Relaxed structures: HfSi

One point defect at a time was put into HfSi: Si vacancy; Hf vacancy; Hf interstitial. The perfect cell has 32 atoms. Its lattice was held, and the atoms relaxed.

A neutral Hf interstitial in HfSi (Pnma), 32-atom cell, relaxed in r2SCAN (VASP):
33
Lattice="-6.862 0 -5.2208 6.862 0 -5.2208 0 -7.5406 -5.2208" pbc="T T T"
Hf 0.575 -6.598 -12.257
Hf -1.253 -4.403 -11.25
Si -3.039 -6.598 -11.241
Si 3.644 -6.598 -11.198
Si -0.827 -6.598 -10.254
Hf -5.639 -6.598 -9.887
Hf 1.223 -2.871 -9.884
Si -3.739 -4.68 -9.836
Si 3.247 -4.649 -9.765
Hf 1.559 -6.598 -9.57
Hf 4.675 -6.598 -8.578
Si -0.291 -4.769 -8.618
Si 6.628 -4.685 -8.616
Si -0.234 -0.97 -8.616
Hf -2.203 -2.877 -8.535
Hf 4.659 -2.778 -8.535
Hf -2.454 -6.598 -8.429
Hf -4.543 -4.524 -7.308
Hf 2.319 -1.131 -7.308
Hf 2.278 -4.74 -7.247
Si 0.341 -2.921 -7.225
Si -6.521 -2.734 -7.225
Hf -4.584 -0.916 -7.247
Si 0.305 -6.598 -7.107
Hf -1.211 -4.74 -5.969
Si -3.159 -2.859 -5.998
Si 3.703 -2.796 -5.998
Hf -1.253 -1.252 -6.029
Hf 5.651 -0.915 -5.969
Hf 1.223 -2.785 -4.663
Si -3.739 -0.975 -4.615
Si 3.247 -1.006 -4.545
Si -0.291 -0.887 -3.397

A neutral Hf interstitial in HfSi (Pnma), 32-atom cell, relaxed in PBEsol (Quantum ESPRESSO):
33
Lattice="-6.8294 0 -5.2035 6.8294 0 -5.2035 0 -7.5205 -5.2035" pbc="T T T"
Hf 0.595 -6.58 -12.218
Si -3.034 -6.58 -11.212
Si 3.623 -6.58 -11.164
Hf -1.244 -4.392 -11.219
Si -0.83 -6.58 -10.231
Hf -5.613 -6.58 -9.852
Si -3.722 -4.668 -9.798
Hf 1.215 -2.864 -9.849
Si 3.231 -4.638 -9.725
Hf 1.545 -6.58 -9.533
Si -0.294 -4.755 -8.596
Si 6.596 -4.675 -8.593
Si -0.234 -0.965 -8.593
Hf 4.659 -6.58 -8.547
Hf -2.191 -2.868 -8.506
Hf 4.639 -2.772 -8.506
Hf -2.442 -6.58 -8.397
Hf -4.52 -4.509 -7.284
Hf 2.309 -1.131 -7.284
Hf 2.267 -4.724 -7.22
Si 0.341 -2.915 -7.198
Si -6.488 -2.725 -7.198
Hf -4.563 -0.916 -7.22
Si 0.304 -6.58 -7.08
Si -3.144 -2.85 -5.979
Si 3.686 -2.79 -5.979
Hf -1.244 -1.249 -6.015
Hf -1.207 -4.728 -5.949
Hf 5.623 -0.913 -5.949
Hf 1.215 -2.776 -4.645
Si -3.722 -0.973 -4.594
Si 3.231 -1.002 -4.521
Si -0.294 -0.886 -3.393
